Relaxed structures: In2GaAlO6

A uniaxial stress strained In2GaAlO6 along [0001]. Positive strain is tensile. The atoms and the rest of the lattice relaxed, so that the only stress is the imposed one.

In2GaAlO6 (P-6m2), +0.8% uniaxial strain along [0001], relaxed in PBEsol (VASP):
{"group": "P-6m2", "cell": {"a": 3.285, "c": 12.08}, "sites": [["Al", "1b", 0, 0, 0.5], ["Ga", "1c", "1/3", "2/3", 0], ["In", "2i", "2/3", "1/3", 0.2541], ["O", "1e", "2/3", "1/3", 0], ["O", "1f", "2/3", "1/3", 0.5], ["O", "2g", 0, 0, 0.3439], ["O", "2h", "1/3", "2/3", 0.1643]]}

In2GaAlO6 (P-6m2), +1.6% uniaxial strain along [0001], relaxed in PBEsol (VASP):
{"group": "P-6m2", "cell": {"a": 3.278, "c": 12.176}, "sites": [["Al", "1b", 0, 0, 0.5], ["Ga", "1c", "1/3", "2/3", 0], ["In", "2i", "2/3", "1/3", 0.2541], ["O", "1e", "2/3", "1/3", 0], ["O", "1f", "2/3", "1/3", 0.5], ["O", "2g", 0, 0, 0.3443], ["O", "2h", "1/3", "2/3", 0.1641]]}

In2GaAlO6 (P-6m2), +2.4% uniaxial strain along [0001], relaxed in PBEsol (VASP):
{"group": "P-6m2", "cell": {"a": 3.271, "c": 12.272}, "sites": [["Al", "1b", 0, 0, 0.5], ["Ga", "1c", "1/3", "2/3", 0], ["In", "2i", "2/3", "1/3", 0.2542], ["O", "1e", "2/3", "1/3", 0], ["O", "1f", "2/3", "1/3", 0.5], ["O", "2g", 0, 0, 0.3446], ["O", "2h", "1/3", "2/3", 0.1639]]}

In2GaAlO6 (P-6m2), +2.4% uniaxial strain along [0001], other dimensions held, relaxed in PBEsol (VASP):
{"group": "P-6m2", "cell": {"a": 3.293, "c": 12.272}, "sites": [["Al", "1b", 0, 0, 0.5], ["Ga", "1c", "1/3", "2/3", 0], ["In", "2i", "2/3", "1/3", 0.2542], ["O", "1e", "2/3", "1/3", 0], ["O", "1f", "2/3", "1/3", 0.5], ["O", "2g", 0, 0, 0.3443], ["O", "2h", "1/3", "2/3", 0.1642]]}
